Monoclinic NbW2S4Te2 from first principles

The starting structure is that of WS2 (R3m), with 1/3 of the W replaced by Nb and 1/3 of the S replaced by Te in one ordered arrangement.

How was it computed?
Our DFT code relaxed the cell in r2SCAN+rVV10, with our DFT code's soft PAW datasets, plane waves to 500 eV, Gaussian smearing of 0.1 eV. That geometry also served for the hybrid HSE06 (our DFT code). A copy was also relaxed with rVV10 (our DFT code).

Computing times, on virtual CPUs of a shared AMD EPYC server
Method | k-points | One run
r2SCAN+rVV10 (our DFT code) | 10×5×10 | 2.3 min on 2 CPUs
r2SCAN+rVV10 (VASP) | 10×5×10 | not given
rVV10 (our DFT code) | 10×5×10 | 3.1 min on 2 CPUs
r2SCAN (our DFT code) | 10×5×10 | 2.1 min on 4 CPUs
HSE06 (our DFT code) | 10×5×10 | 2.2 min on 12 CPUs
HSEsol (our DFT code) | 10×5×10 | 1.9 min on 12 CPUs
One run is the wall time to compute the 9-atom cell from scratch, at fixed geometry with those k-points, plus any analysis of its bands, orbitals and charges, which differs between methods.

The formation energy's elemental references include the S8 molecule. HSE06 tends to make a metal's bands too wide and its moments too large, so a GGA is often nearer to measurement. The density of states is a broadened average over interpolated bands, and can be 20% or more from the value at the Fermi level itself. The k-mesh alone can make changes of about 3% in the density of states, so its trend here is hardly resolved.

Where are the atoms?
data_NbW2S4Te2
_symmetry_space_group_name_H-M 'Cm'
_symmetry_Int_Tables_number 8
_cell_length_a 16.181
_cell_length_b 3.36
_cell_length_c 7.528
_cell_angle_alpha 90
_cell_angle_beta 112.54
_cell_angle_gamma 90
loop_
_atom_site_label
_atom_site_fract_x
_atom_site_fract_y
_atom_site_fract_z
S1 0.3929 0 0.0258
S2 0.4983 0 0.757
S3 0.0578 0 0.3528
S4 0.1621 0 0.0931
Nb1 0.9982 0 0.9967
Te1 0.7147 0 0.7146
Te2 0.839 0 0.3983
W1 0.6602 0 0.3242
W2 0.3395 0 0.6808

What does the calculation predict?
Formation energy (eV/atom): r2SCAN+rVV10 gives −0.783, rVV10 gives −0.678
Volume per atom (Å³): r2SCAN+rVV10 gives 21.00, rVV10 gives 21.61
Density of states at E_F (states/eV per atom): r2SCAN+rVV10 gives 0.35, HSE06 gives 0.26, rVV10 gives 0.42

It has no band gap in r2SCAN+rVV10, and the states at the Fermi level are mainly W d and Nb d. It has none in HSE06 or HSEsol either.